Relaxed structures: ZrRhAs

Films of ZrRhAs with (10-10) faces were cut to different thicknesses. Each has the bulk's composition, and bare surfaces. Indices refer to the conventional cell of the ordered crystal (P-62m). The in-plane lattice was held at the bulk's, and all atoms relaxed.

ZrRhAs (P-62m), relaxed in r2SCAN:
{"group": "P-62m", "cell": {"a": 6.68, "c": 3.864}, "sites": [["As", "1a", 0, 0, 0], ["As", "2d", "1/3", "2/3", 0.5], ["Rh", "3g", 0, 0.7413, 0.5], ["Zr", "3f", 0, 0.4093, 0]]}

The (10-10) surface of ZrRhAs (P-62m), 5.7 Å film, relaxed in PBEsol (doubtful: the cells may differ in a second way, such as a distortion that only some of them made, so their differences needn't come from the stated change):
9
Lattice="6.6185 0 0 0 3.8448 0 0 0 17.7062" pbc="T T F"
Zr 4.658 3.667 6.734
As 0.074 1.867 6.849
Rh 2.629 2.154 7.402
As 3.027 0.221 8.853
Rh 4.97 1.786 8.853
Zr 0.444 3.764 8.853
Rh 2.629 2.154 10.304
As 0.074 1.867 10.857
Zr 4.658 3.667 10.972

The (10-10) surface of ZrRhAs (P-62m), 5.7 Å film, relaxed in r2SCAN (doubtful: the cells may differ in a second way, such as a distortion that only some of them made, so their differences needn't come from the stated change):
9
Lattice="6.68 0 0 0 3.8642 0 0 0 17.7062" pbc="T T F"
Zr 4.692 3.673 6.723
As 0.066 1.877 6.837
Rh 2.683 2.184 7.378
As 3.037 0.236 8.853
Rh 5.012 1.771 8.853
Zr 0.448 3.779 8.853
Rh 2.683 2.184 10.328
As 0.066 1.877 10.869
Zr 4.692 3.673 10.983

The (10-10) surface of ZrRhAs (P-62m), 11.5 Å film, relaxed in PBEsol (doubtful: the cell's symmetry or starting geometry may have kept it from a lower structure):
18
Lattice="6.6185 0 0 0 3.8448 0 0 0 23.4379" pbc="T T F"
Zr 4.675 3.84 6.691
As 0.044 1.921 6.781
Rh 2.508 1.927 7.548
Zr 0.556 3.844 8.741
Rh 4.98 1.92 8.757
As 3.239 0.003 8.911
Rh 2.49 1.925 10.415
As 0.001 1.922 10.678
Zr 4.671 0 11.227
Zr 1.362 0 12.211
As 3.311 1.922 12.76
Rh 5.8 1.925 13.023
As 6.548 0.003 14.527
Rh 1.671 1.92 14.681
Zr 3.865 3.844 14.697
Rh 5.817 1.927 15.889
As 3.353 1.921 16.656
Zr 1.366 3.84 16.747

The (10-10) surface of ZrRhAs (P-62m), 11.5 Å film, relaxed in r2SCAN (doubtful: the cell's symmetry or starting geometry may have kept it from a lower structure):
18
Lattice="6.68 0 0 0 3.8642 0 0 0 23.4379" pbc="T T F"
As 0.059 1.932 6.727
Zr 4.733 3.862 6.671
Rh 2.559 1.934 7.511
Zr 0.564 0 8.699
Rh 5.037 1.931 8.705
As 3.247 0.001 8.893
Rh 2.497 1.933 10.434
As 6.667 1.932 10.652
Zr 4.698 0 11.227
Zr 1.358 0 12.211
As 3.327 1.932 12.786
Rh 5.837 1.933 13.004
As 6.587 0.001 14.545
Zr 3.904 0 14.739
Rh 1.697 1.931 14.732
Rh 5.899 1.934 15.927
As 3.399 1.932 16.711
Zr 1.393 3.862 16.767

The (10-10) surface of ZrRhAs (P-62m), 17.2 Å film, relaxed in PBEsol (doubtful: the cell's symmetry or starting geometry may have kept it from a lower structure):
27
Lattice="6.6185 0 0 0 3.8448 0 0 0 29.1697" pbc="T T F"
Zr 4.665 3.84 6.679
As 0.05 1.921 6.762
Rh 2.527 1.926 7.526
Rh 4.997 1.92 8.733
Zr 0.565 3.844 8.731
As 3.25 0.002 8.914
Rh 2.475 1.924 10.381
As 0.001 1.922 10.681
Zr 4.681 0 11.218
Zr 1.338 0 12.224
As 3.31 1.922 12.705
Rh 5.802 1.922 13.046
Zr 3.887 0 14.585
As 6.577 0 14.585
Rh 1.637 1.923 14.585
Rh 5.802 1.922 16.124
As 3.31 1.922 16.465
Zr 1.338 0 16.945
Zr 4.681 0 17.952
As 0.001 1.922 18.489
Rh 2.475 1.924 18.789
As 3.25 0.002 20.256
Rh 4.997 1.92 20.437
Zr 0.565 3.844 20.438
Rh 2.527 1.926 21.644
As 0.05 1.921 22.408
Zr 4.665 3.84 22.491

The (10-10) surface of ZrRhAs (P-62m), 17.2 Å film, relaxed in r2SCAN (doubtful: the cell's symmetry or starting geometry may have kept it from a lower structure):
27
Lattice="6.68 0 0 0 3.8642 0 0 0 29.1697" pbc="T T F"
Zr 4.722 3.852 6.617
As 0.074 1.929 6.66
Rh 2.594 1.943 7.448
Rh 5.067 1.925 8.629
Zr 0.585 3.862 8.645
As 3.27 0.006 8.866
Rh 2.48 1.938 10.366
As 6.673 1.932 10.604
Zr 4.712 0 11.181
Zr 1.327 0.001 12.201
As 3.331 1.932 12.695
Rh 5.859 1.933 12.965
Zr 3.907 0 14.585
As 6.599 0.001 14.585
Rh 1.627 1.933 14.585
Rh 5.859 1.933 16.205
As 3.331 1.932 16.474
Zr 1.327 0.001 16.969
Zr 4.712 0 17.988
As 6.673 1.932 18.566
Rh 2.48 1.938 18.804
As 3.27 0.006 20.304
Rh 5.067 1.925 20.541
Zr 0.585 3.862 20.524
Rh 2.594 1.943 21.721
As 0.074 1.929 22.509
Zr 4.722 3.852 22.553

The (10-10) surface of ZrRhAs (P-62m), 22.9 Å film, relaxed in PBEsol (doubtful: the cell's symmetry or starting geometry may have kept it from a lower structure):
36
Lattice="6.6185 0 0 0 3.8448 0 0 0 34.9014" pbc="T T F"
Zr 4.666 3.839 6.68
As 0.055 1.921 6.766
Rh 2.534 1.927 7.525
Rh 5.003 1.92 8.736
Zr 0.566 3.844 8.738
As 3.253 0.003 8.916
Rh 2.472 1.925 10.375
As 0 1.922 10.691
Zr 4.684 0 11.219
Zr 1.345 0 12.225
As 3.312 1.922 12.699
Rh 5.797 1.923 13.065
Zr 3.893 0 14.586
As 6.596 0 14.58
Rh 1.661 1.923 14.578
Rh 5.772 1.922 16.064
As 3.303 1.922 16.487
Zr 1.346 0 16.936
Zr 4.655 0 17.965
As 6.612 1.922 18.414
Rh 2.463 1.922 18.838
Zr 0.583 0 20.315
As 3.287 0 20.321
Rh 4.97 1.923 20.323
Rh 2.488 1.923 21.837
As 0.003 1.922 22.202
Zr 4.654 0 22.676
Zr 1.375 0 23.682
As 3.309 1.922 24.211
Rh 5.782 1.925 24.526
As 6.562 0.003 25.986
Rh 1.693 1.92 26.165
Zr 3.875 3.844 26.163
Rh 5.843 1.927 27.376
As 3.364 1.921 28.136
Zr 1.357 3.839 28.221

The (10-10) surface of ZrRhAs (P-62m), 22.9 Å film, relaxed in r2SCAN (doubtful: the cell's symmetry or starting geometry may have kept it from a lower structure):
36
Lattice="6.68 0 0 0 3.8642 0 0 0 34.9014" pbc="T T F"
Zr 4.74 0.01 6.564
As 0.087 1.937 6.609
Rh 2.597 1.923 7.408
Zr 0.597 0.002 8.599
Rh 5.079 1.936 8.575
As 3.287 3.858 8.815
Rh 2.48 1.926 10.317
As 6.675 1.933 10.557
Zr 4.718 0.001 11.136
Zr 1.334 0 12.156
As 3.338 1.932 12.648
Rh 5.868 1.932 12.917
Zr 3.913 0 14.539
Rh 1.631 1.931 14.522
As 6.608 3.864 14.537
Rh 5.841 1.933 16.137
As 3.333 1.932 16.43
Zr 1.333 0 16.921
Zr 4.673 0 17.98
As 6.673 1.932 18.471
Rh 2.501 1.933 18.764
Zr 0.573 0 20.362
Rh 4.971 1.931 20.38
As 3.268 3.864 20.364
Rh 2.528 1.932 21.984
As 6.678 1.932 22.253
Zr 4.674 0 22.746
Zr 1.378 0.001 23.766
As 3.335 1.933 24.344
Rh 5.82 1.926 24.584
As 6.627 3.858 26.086
Zr 3.937 0.002 26.303
Rh 1.739 1.936 26.327
Rh 5.937 1.923 27.493
Zr 1.4 0.01 28.337
As 3.427 1.937 28.292
